Computed properties of Al4TiSnO10 (Amm2)

Al4TiSnO10 was modelled from Al2TiO5 (Cmcm) by replacing 50% of the Ti by Hf in an ordered pattern, then replacing Hf by Sn.

How was it computed?
HSE06: hybrid DFT (our DFT code), gave the structure
r2SCAN: meta-GGA DFT (our DFT code), relaxed for itself
MACE-MPA-0: machine-learned potential, relaxed for itself

Computing times, on virtual CPUs of a shared AMD EPYC server
Method | k-points | One run
HSE06 (our DFT code) | 4×4×2 | 1.9 min on 1 CPU
r2SCAN (our DFT code) | 8×8×3 | 93 s on 1 CPU
r2SCAN+D3(BJ)-ATM (our DFT code) | 8×8×3 | 57 s on 1 CPU
PBE0-1/3 (our DFT code) | 4×4×2 | 1.7 min on 1 CPU
HSE06+BSE (VASP) | 7×7×2 | not given
MACE-MPA-0 | n/a | under 1 s on 1 CPU
PBEsol+DMFT (w2dynamics) | 10×10×4 | not given
One run is the wall time to compute the 16-atom cell from scratch, at fixed geometry with those k-points, plus any analysis of its bands, orbitals and charges, which differs between methods. Semilocal runs correct the energies, forces and stresses of HSE06 (our DFT code) and PBE0-1/3 (our DFT code) for a coarse k-mesh, and a single run's time leaves them out. The time of a method with +BSE in its name includes its semilocal bands and screening, but not the run whose gap it borrows. DMFT's k-points and times are for primitive cells, which can have fewer atoms, and one run covers its bands and all the iterations of its loop.

The HSE06 k-mesh is coarse, which can put its gap about 0.05 eV off.

What does the calculation predict?
Band gap (eV): HSE06 gives 5.13, r2SCAN gives 3.73
Formation energy (eV/atom): HSE06 gives −2.837, r2SCAN gives −2.983, MACE-MPA-0 gives −2.883
Volume per atom (Å³): HSE06 gives 10.50, r2SCAN gives 10.54, MACE-MPA-0 gives 10.90
Bulk modulus (GPa): MACE-MPA-0 gives 175

In HSE06 the gap is indirect. PBE0-1/3 typically makes a semiconductor's gap 1.1 eV too wide. The hybrid PBE0-1/3 in our DFT code disagrees on the band gap, giving 6.82 eV. Dynamical mean-field theory (PBEsol+DMFT in w2dynamics; U = 4.6 eV and J = 0.57 eV on Ti d; a static U of 8 eV on O p) describes the paramagnet at 600 K. Such results depend on U and J, and a gap is typically 0.6 eV off. The paramagnet is an insulator, whose states are 1% Ti d just below the gap and 88% just above. It has a gap of about 4.6 eV and no large unscreened d moment. Excitons were added by the Bethe-Salpeter equation (HSE06+BSE, in VASP), on PBEsol bands moved rigidly to the gap of HSE06. In tests, such excitons' binding energies lay up to 35% above those of published calculations. The ions are held still. In a polar crystal their screening weakens the real binding, at times severalfold if it is well under 1 eV. The equation's k-mesh and limited bands can put its refractive index 5% off, or 10% near the absorption edge. HSE06's gap is often 1 to 3 eV too narrow in a wide-gap crystal, and about 1 eV in a thin film, which puts the excitons too low by as much, and an index up to 15% too high. In HSE06+BSE, the lowest direct exciton's binding energy is 1.39 eV, the lowest bright exciton's energy is 4.28 eV and the mean refractive index at 589 nm is 1.96. The binding energy counts from the smallest direct gap, and that exciton is dark or weak.

What is known of its stability?
At 0 K, HSE06 finds no imaginary vibration at the zone centre.

Where are the atoms?
The crystal is orthorhombic (Amm2). Its primitive cell in extended XYZ format, in Å:
16
Lattice="1.8038 -4.721 0 1.8038 4.721 0 0 0 9.8637" pbc="T T T"
O 1.804 -2.588 2.466
O 1.804 2.487 7.398
O 1.804 -4.29 6.13
O 1.804 4.326 3.898
O 1.804 4.326 1.034
O 1.804 -4.29 8.665
O 1.804 -1.789 5.633
O 1.804 1.792 4.316
O 1.804 1.792 0.616
O 1.804 -1.789 9.162
Al 1.804 -3.411 0.466
Al 1.804 3.413 9.274
Al 1.804 3.413 5.521
Al 1.804 -3.411 4.466
Sn 1.804 2.989 2.466
Ti 1.804 -2.972 7.398